Tetragonal Pb3Zn2S5 from first principles

This crystal was derived from Cd3Zn2Te5 (I-4m2; itself made from CdTe by substitution) by replacing Te by S, then replacing Cd by Pb.

The geometry is from r2SCAN (VASP, 450 eV cutoff) under symmetry constraints. Single-point runs followed with the hybrid HSE06 (VASP). Values from PBEsol (VASP) follow a separate relaxation.

Computing times, on virtual CPUs of a shared Intel Xeon server
Method | k-points | One run
r2SCAN (VASP) | 7×7×7 | 4.7 min on 4 CPUs
PBEsol (VASP) | 7×7×7 | 4.9 min on 1 CPU
LAK (VASP) | 7×7×7 | 10 min on 16 CPUs
MS-PBEl (VASP) | 7×7×7 | 3.8 min on 8 CPUs
HSE06 (VASP) | 4×4×4 | 12 min on 16 CPUs
One run is the wall time to compute the 10-atom cell from scratch, at fixed geometry with those k-points, plus any analysis of its bands, orbitals and charges, which differs between methods.

A machine-learned potential finds that this structure, once disturbed, distorts and gains at least 81 meV per atom. Spin-orbit coupling is left out of the properties listed below, though the crystal holds Pb. The formation energy's elemental references include the S8 molecule. Optical values are for the mean permittivity over polarisations, from direct transitions, broadened by 0.1 eV or more, and lack excitons, local fields and phonons. They have a k-mesh of their own (10×10×10), which can leave them a few per cent off. For HSE06 they come from the transitions of r2SCAN, all moved by the difference between the direct gaps, which can jump by a few tenths of an eV where that gap changes its k-point or its bands. The onset of absorption is not the band gap. In tests on known crystals, it was typically 23% too low in PBEsol and 8% too low in r2SCAN, but 9% too high with the hybrid HSE06. In tests on transparent crystals, the index at 589 nm was typically 11% too high in PBEsol and 6% too high in r2SCAN, and 3 or 4% off with the hybrid HSE06.

The crystal is tetragonal (I-4m2). Its primitive cell in POSCAR format:
Pb3Zn2S5
1.0
0 -4.1067 0
-4.1067 0 0
2.0533 -2.0533 -16.5344
Zn Pb S
2 3 5
Direct
0.9044 0.0956 0.1913
0.0956 0.9044 0.8087
0.5 0.5 0
0.6915 0.3085 0.6171
0.3085 0.6915 0.3829
0.5591 0.9409 0.8817
0.1324 0.3676 0.7353
0.75 0.75 0.5
0.3676 0.1324 0.2647
0.9409 0.5591 0.1183

Property | Method and value
Band gap (eV) | r2SCAN gives 0.63, HSE06 gives 0.96, PBEsol gives 0.33
Formation energy (eV/atom) | r2SCAN gives −0.562, PBEsol gives −0.419
Volume per atom (Å³) | r2SCAN gives 27.88, PBEsol gives 27.23
Onset of strong absorption (10 per μm), in eV | r2SCAN gives 2.19, HSE06 gives 2.53, PBEsol gives 1.89
Reflectance at 589 nm (%) | r2SCAN gives 29.8, HSE06 gives 27.4, PBEsol gives 38.0

In r2SCAN the gap is indirect; the valence edge is mainly S p; the conduction edge is mainly Pb p.

At 0 K, PBEsol finds it unstable, with imaginary vibration at the zone centre (down to 46i cm⁻¹).